Relaxed structures: TiCo2Pt

Superlattices of TiCo2Pt and TiCo2Ir were built with (001) interfaces. Each has n planes of Pt and then n of Ir, and n was varied. Each stands free: its atoms and lattice relaxed, so the two kinds of layer share one in-plane lattice. The two pure crystals are given unstrained, in the same structure.

TiCo2Pt (P4/mmm), spin-polarized, relaxed in PBEsol (Quantum ESPRESSO):
{"group": "P4/mmm", "cell": {"a": 3.692, "c": 3.634}, "sites": [["Co", "2e", 0, 0.5, 0.5], ["Pt", "1c", 0.5, 0.5, 0], ["Ti", "1a", 0, 0, 0]]}

TiCo2Pt (P4/mmm), spin-polarized, relaxed in LDA (VASP) (doubtful):
{"group": "P4/mmm", "cell": {"a": 3.663, "c": 3.566}, "sites": [["Co", "2e", 0, 0.5, 0.5], ["Pt", "1c", 0.5, 0.5, 0], ["Ti", "1a", 0, 0, 0]]}

TiCo2Pt (P4/mmm), spin-polarized, relaxed in BEEF-vdW (VASP):
{"group": "P4/mmm", "cell": {"a": 3.748, "c": 3.727}, "sites": [["Co", "2e", 0, 0.5, 0.5], ["Pt", "1c", 0.5, 0.5, 0], ["Ti", "1a", 0, 0, 0]]}

Ti2Co4IrPt (P4/mmm), 1 + 1 superlattice, relaxed in LDA (VASP):
{"group": "P4/mmm", "cell": {"a": 3.647, "c": 7.151}, "sites": [["Co", "4i", 0, 0.5, 0.2483], ["Ir", "1c", 0.5, 0.5, 0], ["Pt", "1d", 0.5, 0.5, 0.5], ["Ti", "1a", 0, 0, 0], ["Ti", "1b", 0, 0, 0.5]]}

Ti2Co4IrPt (P4/mmm), 1 + 1 superlattice, relaxed in BEEF-vdW (VASP):
{"group": "P4/mmm", "cell": {"a": 3.723, "c": 7.349}, "sites": [["Co", "4i", 0, 0.5, 0.2483], ["Ir", "1c", 0.5, 0.5, 0], ["Pt", "1d", 0.5, 0.5, 0.5], ["Ti", "1a", 0, 0, 0], ["Ti", "1b", 0, 0, 0.5]]}

Ti2Co4IrPt (P4/mmm), 1 + 1 superlattice, relaxed in r2SCAN (VASP):
{"group": "P4/mmm", "cell": {"a": 3.682, "c": 7.3}, "sites": [["Co", "4i", 0, 0.5, 0.2493], ["Ir", "1c", 0.5, 0.5, 0], ["Pt", "1d", 0.5, 0.5, 0.5], ["Ti", "1a", 0, 0, 0], ["Ti", "1b", 0, 0, 0.5]]}
